Relaxed structures: ZrTiSi4

One point defect at a time was put into ZrTiSi4: Si vacancy (site 1 of 4); Ti vacancy; Zr-on-Ti antisite. The perfect cell has 30 atoms. Its lattice was held, and the atoms relaxed.

A neutral Si vacancy (site 1 of 4) in ZrTiSi4 (Amm2), 30-atom cell, relaxed in PBEsol (Quantum ESPRESSO):
29
Lattice="-3.6045 7.1835 0 -7.2091 -3.5917 0 3.6045 1.7959 7.0083" pbc="T T T"
Si -7.068 5.386 0.465
Si -3.745 5.389 0.465
Si -7.217 -1.783 0.69
Si -7.201 1.783 0.69
Si -3.605 1.796 0.678
Zr -5.383 -0.022 1.471
Zr -1.797 0.016 1.485
Zr -9.011 3.592 1.455
Zr -5.412 3.576 1.485
Zr -1.826 3.614 1.471
Si -3.598 -0.009 3.605
Si -5.402 1.791 3.611
Si -1.807 1.801 3.611
Si -7.228 3.597 3.635
Si -3.611 3.601 3.605
Si 0 3.592 3.602
Si -5.407 5.388 3.608
Si -3.586 7.178 3.635
Si -5.402 -1.828 3.664
Si -1.807 5.42 3.664
Ti -3.551 -1.761 5.594
Ti -3.605 1.796 5.591
Ti -0.054 1.84 5.587
Ti 0.054 5.344 5.587
Ti -3.658 5.353 5.594
Si -1.785 0.014 6.131
Si 1.808 3.529 6.109
Si -5.424 3.578 6.131
Si -1.808 3.654 6.109

A neutral Zr-on-Ti antisite in ZrTiSi4 (Amm2), 30-atom cell, relaxed in PBEsol (Quantum ESPRESSO):
30
Lattice="-3.6045 7.1835 0 -7.2091 -3.5917 0 3.6045 1.7959 7.0083" pbc="T T T"
Si -7.214 -1.788 0.679
Si -3.6 -1.763 0.706
Si -7.213 1.763 0.706
Si -3.6 1.788 0.679
Si -3.605 5.388 0.716
Zr -5.407 0 1.492
Zr -1.798 0.014 1.472
Zr -9.004 3.6 1.47
Zr -5.414 3.584 1.47
Zr -1.806 3.577 1.472
Si -5.397 -1.794 3.597
Si -3.603 0.008 3.598
Si 0.007 0.031 3.556
Si -5.416 1.794 3.597
Si -1.802 1.796 3.598
Si -7.209 3.592 3.597
Si -3.612 3.561 3.556
Si -0.001 3.584 3.598
Si -5.433 5.39 3.554
Si -1.776 5.385 3.554
Ti -3.585 -1.784 5.569
Ti -3.618 1.803 5.567
Ti 0.013 1.789 5.567
Zr -3.605 5.388 5.583
Ti -0.019 5.376 5.569
Si -1.824 0.052 6.124
Si -5.442 3.546 6.131
Si -1.781 3.539 6.124
Si 1.802 3.592 6.091
Si -1.767 7.229 6.131
